Relaxed structures: LaIrAs2

Films of LaIrAs2 with (11-20) faces were cut to different thicknesses. Each has the bulk's composition, and bare surfaces. Indices refer to the conventional cell of the ordered crystal (R-3m). The in-plane lattice was held at the bulk's, and all atoms relaxed.

The (11-20) surface of LaIrAs2 (R-3m), 4.1 Å film, relaxed in r2SCAN:
8
Lattice="6.2025 0.0557 0 -2.7342 6.5049 0 0 0 15.0321" pbc="T T F"
As 1.348 1.453 6.301
As 2.121 5.108 6.301
La -1.367 3.252 6.48
Ir 3.101 0.028 7.129
Ir 1.734 3.28 7.903
La 0 0 8.552
As 3.488 1.856 8.731
As -0.019 4.705 8.731

The (11-20) surface of LaIrAs2 (R-3m), 4.1 Å film, relaxed in PBEsol:
8
Lattice="6.0558 0.0001 0 -2.7277 6.4894 0 0 0 15.0321" pbc="T T F"
As 1.302 1.448 6.283
As 2.026 5.042 6.283
La -1.364 3.245 6.485
Ir 3.028 0 7.106
Ir 1.664 3.245 7.926
La 0 0 8.547
As 3.389 1.797 8.749
As -0.061 4.693 8.749

The (11-20) surface of LaIrAs2 (R-3m), 6.1 Å film, relaxed in r2SCAN:
12
Lattice="6.2025 0.0557 0 -2.7342 6.5049 0 0 0 17.0642" pbc="T T F"
As 1.415 1.787 6.387
La -1.367 3.252 6.434
As 2.054 4.774 6.387
Ir 3.101 0.028 6.789
La 0 0 8.532
As 3.567 1.622 8.532
Ir 1.734 3.28 8.532
As -0.099 4.938 8.532
Ir 3.101 0.028 10.275
La -1.367 3.252 10.63
As 1.415 1.787 10.677
As 2.054 4.774 10.677

The (11-20) surface of LaIrAs2 (R-3m), 6.1 Å film, relaxed in PBEsol:
12
Lattice="6.0558 0.0001 0 -2.7277 6.4894 0 0 0 17.0642" pbc="T T F"
As 1.387 1.8 6.373
La -1.364 3.245 6.441
As 1.941 4.689 6.373
Ir 3.028 0 6.782
La 0 0 8.532
As 3.477 1.578 8.532
Ir 1.664 3.245 8.532
As -0.149 4.912 8.532
Ir 3.028 0 10.283
La -1.364 3.245 10.624
As 1.387 1.8 10.691
As 1.941 4.689 10.691

The (11-20) surface of LaIrAs2 (R-3m), 8.1 Å film, relaxed in r2SCAN:
16
Lattice="6.2025 0.0557 0 -2.7342 6.5049 0 0 0 19.0963" pbc="T T F"
As 1.48 1.805 6.361
As 1.988 4.755 6.361
La -1.367 3.252 6.528
Ir 3.101 0.028 6.858
La 0 0 8.329
Ir 1.734 3.28 8.502
As 3.598 1.596 8.614
As -0.129 4.965 8.614
As 1.238 1.712 10.482
As 2.231 4.848 10.482
Ir 3.101 0.028 10.595
La -1.367 3.252 10.767
Ir 1.734 3.28 12.239
La 0 0 12.569
As 3.356 1.503 12.735
As 0.113 5.058 12.735

The (11-20) surface of LaIrAs2 (R-3m), 8.1 Å film, relaxed in PBEsol:
16
Lattice="6.0558 0.0001 0 -2.7277 6.4894 0 0 0 19.0963" pbc="T T F"
As 1.45 1.811 6.349
As 1.878 4.679 6.349
La -1.364 3.245 6.548
Ir 3.028 0 6.86
La 0 0 8.327
Ir 1.664 3.245 8.495
As 3.504 1.554 8.631
As -0.176 4.936 8.631
As 1.187 1.691 10.465
As 2.141 4.798 10.465
Ir 3.028 0 10.601
La -1.364 3.245 10.769
Ir 1.664 3.245 12.237
La 0 0 12.549
As 3.242 1.434 12.747
As 0.086 5.056 12.747

The (11-20) surface of LaIrAs2 (R-3m), 10.2 Å film, relaxed in r2SCAN:
20
Lattice="6.2025 0.0557 0 -2.7342 6.5049 0 0 0 21.1284" pbc="T T F"
As 1.459 1.819 6.364
As 2.009 4.742 6.364
La -1.367 3.252 6.491
Ir 3.101 0.028 6.797
La 0 0 8.404
As 3.561 1.567 8.569
Ir 1.734 3.28 8.551
As -0.092 4.994 8.569
Ir 3.101 0.028 10.564
As 1.197 1.754 10.564
La -1.367 3.252 10.564
As 2.271 4.807 10.564
As 3.561 1.567 12.56
Ir 1.734 3.28 12.577
As -0.092 4.994 12.56
La 0 0 12.725
Ir 3.101 0.028 14.332
La -1.367 3.252 14.637
As 1.459 1.819 14.764
As 2.009 4.742 14.764

The (11-20) surface of LaIrAs2 (R-3m), 10.2 Å film, relaxed in PBEsol:
20
Lattice="6.0558 0.0001 0 -2.7277 6.4894 0 0 0 21.1284" pbc="T T F"
As 1.428 1.829 6.36
As 1.9 4.661 6.36
La -1.364 3.245 6.522
Ir 3.028 0 6.785
La 0 0 8.41
Ir 1.664 3.245 8.547
As 3.463 1.519 8.579
As -0.135 4.97 8.579
Ir 3.028 0 10.564
As 1.148 1.728 10.564
La -1.364 3.245 10.564
As 2.18 4.762 10.564
As 3.463 1.519 12.549
As -0.135 4.97 12.549
Ir 1.664 3.245 12.581
La 0 0 12.718
Ir 3.028 0 14.344
La -1.364 3.245 14.606
As 1.428 1.829 14.768
As 1.9 4.661 14.768
